Relaxed structures: Hf2PS2Cl

In a sheet of Hf2PS2Cl, a fraction x of the S atoms was replaced by Se. Every composition used one cell of 12 atoms with 4 of these sites, and the atoms and the in-plane lattice relaxed.

A sheet of Hf2PS2Cl, relaxed in PBEsol (GPAW):
12
Lattice="3.6272 6.3038 0 -7.2544 0 0 0 0 15.9854" pbc="T T F"
Cl -3.627 1.033 6.506
Cl 0 1.033 6.506
P -1.814 4.259 6.515
P 1.814 4.259 6.515
Hf -3.627 3.246 7.98
Hf 0 3.246 7.98
Hf -1.814 6.187 8.053
Hf 1.814 6.187 8.053
S -5.441 2.054 9.347
S -1.814 2.054 9.347
S -3.627 5.284 9.482
S 0 5.284 9.482

A sheet of Hf4P2SeS3Cl2, relaxed in PBEsol (GPAW):
12
Lattice="3.6382 6.3252 0 -7.2763 0 0 0 0 16.0248" pbc="T T F"
Cl -3.638 1.035 6.522
Cl 0 1.034 6.513
P -1.813 4.28 6.529
P 1.813 4.28 6.529
Hf 0 3.239 7.976
Hf -3.638 3.262 7.986
Hf -1.825 6.212 8.058
Hf 1.825 6.212 8.058
S -5.455 2.065 9.343
S -1.821 2.065 9.343
S -3.638 5.302 9.483
Se 0 5.291 9.674

A sheet of Hf2PSeSCl, relaxed in PBEsol (GPAW):
12
Lattice="3.645 6.3494 0 -7.2828 -0.0042 0 0 0 16.0453" pbc="T T F"
Cl -3.622 1.039 6.527
Cl -0.015 1.042 6.514
P -1.818 4.256 6.515
P 1.815 4.32 6.532
Hf -3.648 3.277 7.979
Hf 0.017 3.256 7.965
Hf -1.823 6.227 8.031
Hf 1.829 6.225 8.068
S -5.462 2.045 9.313
S -3.624 5.319 9.472
Se -1.822 2.104 9.554
Se -0.008 5.311 9.664

A sheet of Hf4P2Se3SCl2, relaxed in PBEsol (GPAW):
12
Lattice="3.6548 6.3698 0 -7.3097 0 0 0 0 16.0658" pbc="T T F"
Cl -3.637 1.043 6.521
Cl -0.018 1.043 6.521
P -1.827 4.277 6.521
P 1.827 4.339 6.538
Hf -3.667 3.273 7.964
Hf 0.012 3.273 7.964
Hf -1.827 6.255 8.023
Hf 1.827 6.251 8.062
S -5.482 2.058 9.298
Se -1.827 2.116 9.542
Se -3.641 5.331 9.652
Se -0.014 5.331 9.652

A sheet of Hf2PSe2Cl, relaxed in PBEsol (GPAW):
12
Lattice="3.6592 6.3899 0 -7.3184 0 0 0 0 16.0862" pbc="T T F"
Cl -3.659 1.049 6.526
Cl 0 1.049 6.526
P -1.83 4.318 6.523
P 1.83 4.318 6.523
Hf -3.659 3.291 7.951
Hf 0 3.291 7.951
Hf -1.83 6.267 8.035
Hf 1.83 6.267 8.035
Se -5.489 2.096 9.512
Se -1.83 2.096 9.512
Se -3.659 5.343 9.642
Se 0 5.343 9.642
